Relaxed structures: BaAl

In BaAl, every Al atom was replaced by Mg, Si or Ga. Each began in the structure of BaAl, and the atoms and the lattice relaxed within its symmetry.

BaAl (Imma), relaxed in PBEsol (our DFT code):
{"group": "Imma", "cell": {"a": 3.982, "b": 5.654, "c": 11.237}, "sites": [["Al", "4e", 0, 0.25, 0.6721], ["Ba", "4e", 0, 0.25, 0.0942]]}

BaAl (Imma), relaxed in LDA (VASP):
{"group": "Imma", "cell": {"a": 3.94, "b": 5.587, "c": 11.082}, "sites": [["Al", "4e", 0, 0.25, 0.6717], ["Ba", "4e", 0, 0.25, 0.0937]]}

BaAl (Imma), relaxed in N12 (VASP):
{"group": "Imma", "cell": {"a": 3.924, "b": 5.645, "c": 11.136}, "sites": [["Al", "4e", 0, 0.25, 0.6723], ["Ba", "4e", 0, 0.25, 0.0949]]}

BaMg (Imma), relaxed in PBEsol (our DFT code):
{"group": "Imma", "cell": {"a": 4.075, "b": 6.133, "c": 12.353}, "sites": [["Ba", "4e", 0, 0.25, 0.099], ["Mg", "4e", 0, 0.25, 0.6573]]}

BaMg (Imma), relaxed in N12 (VASP):
{"group": "Imma", "cell": {"a": 4.218, "b": 6.177, "c": 12.374}, "sites": [["Ba", "4e", 0, 0.25, 0.0985], ["Mg", "4e", 0, 0.25, 0.6617]]}

BaSi (Imma), unstable to distortion according to a learned potential, relaxed in PBEsol (our DFT code):
{"group": "Imma", "cell": {"a": 3.915, "b": 5.171, "c": 10.917}, "sites": [["Ba", "4e", 0, 0.25, 0.1042], ["Si", "4e", 0, 0.25, 0.684]]}

BaSi (Imma), unstable to distortion according to a learned potential, relaxed in N12 (VASP):
{"group": "Imma", "cell": {"a": 3.863, "b": 5.168, "c": 10.636}, "sites": [["Ba", "4e", 0, 0.25, 0.1044], ["Si", "4e", 0, 0.25, 0.6837]]}

BaGa (Imma), relaxed in PBEsol (our DFT code):
{"group": "Imma", "cell": {"a": 4.189, "b": 5.6, "c": 10.157}, "sites": [["Ba", "4e", 0, 0.25, 0.0919], ["Ga", "4e", 0, 0.25, 0.6809]]}

BaGa (Imma), relaxed in LDA (VASP):
{"group": "Imma", "cell": {"a": 4.135, "b": 5.548, "c": 9.926}, "sites": [["Ba", "4e", 0, 0.25, 0.0917], ["Ga", "4e", 0, 0.25, 0.6809]]}

BaGa (Imma), relaxed in N12 (VASP):
{"group": "Imma", "cell": {"a": 4.184, "b": 5.598, "c": 10.317}, "sites": [["Ba", "4e", 0, 0.25, 0.0943], ["Ga", "4e", 0, 0.25, 0.6787]]}

BaGa (Imma), relaxed in r2SCAN (our DFT code):
{"group": "Imma", "cell": {"a": 4.275, "b": 5.727, "c": 10.28}, "sites": [["Ba", "4e", 0, 0.25, 0.0904], ["Ga", "4e", 0, 0.25, 0.6857]]}

BaSi (Imma), held on the lattice of BaAl, relaxed in PBEsol (our DFT code):
{"group": "Imma", "cell": {"a": 3.982, "b": 5.654, "c": 11.236}, "sites": [["Ba", "4e", 0, 0.25, 0.1076], ["Si", "4e", 0, 0.25, 0.6852]]}

BaSi (Imma), held on the lattice of BaAl, relaxed in N12 (VASP):
{"group": "Imma", "cell": {"a": 3.924, "b": 5.645, "c": 11.134}, "sites": [["Ba", "4e", 0, 0.25, 0.1076], ["Si", "4e", 0, 0.25, 0.6862]]}
